Computed properties of V3Mn3Pb2 (P-6m2)

V3Mn3Pb2 was modelled from V3Mn3Sn2 (P-6m2; itself made from Mn3Sn by substitution) by replacing Sn by Pb.

How was it computed?
VASP relaxed the cell in PBEsol, with PBE PAW potentials (V_sv, Mn_pv, Pb_d), a 500 eV cutoff, Gaussian smearing of 0.1 eV. A copy was also relaxed with the machine-learned potential PET-OMat-S.

Computing times, on virtual CPUs of a shared server
Method | k-points | One run
PBEsol (VASP) | 8×8×9 | 2.7 min on 4 CPUs
r2SCAN (VASP) | 8×8×9 | 5 min on 6 CPUs
PET-OMat-S | n/a | under 1 s on 1 CPU
One run is the wall time to compute the 8-atom cell from scratch, at fixed geometry with those k-points, plus any analysis of its bands, orbitals and charges, which differs between methods.

The density of states is a broadened average over interpolated bands, and can be 20% or more from the value at the Fermi level itself. The formation energy's elemental references include antiferromagnetic fcc Mn. Bulk V3Mn3Pb2 (V3Mn3Pb2) was computed with parallel spins. At its relaxed geometry under PBEsol, one antiparallel start ends within 15 meV per magnetic atom, so the true order is left open.

Where are the atoms?
The crystal is hexagonal (P-6m2). Its primitive cell in POSCAR format:
V3Mn3Pb2
1.0
-5.68 0 0
2.84 -4.9191 0
0 0 4.25
V Mn Pb
3 3 2
Direct
0.1426 0.2853 0
0.7147 0.8574 0
0.1426 0.8574 0
0.8594 0.7188 0.5
0.2812 0.1406 0.5
0.8594 0.1406 0.5
0.6667 0.3333 0
0.3333 0.6667 0.5

What is known of its stability?
At 0 K, PET-OMat-S finds no imaginary vibration in a supercell of 64 atoms. In PBEsol it is unstable against its elements.

What does the calculation predict?
Property | PBEsol | PET-OMat-S
Formation energy (eV/atom) | 0.246 | 0.258
Spin moment per atom (μB) | 0.31 | n/a
Volume per atom (Å³) | 14.84 | 15.11
Bulk modulus (GPa) | n/a | 94
Density of states within 0.4 eV of E_F (states/eV per atom) | 0.85 | n/a

It has no band gap in PBEsol, and the states at the Fermi level are mainly Mn d and V d.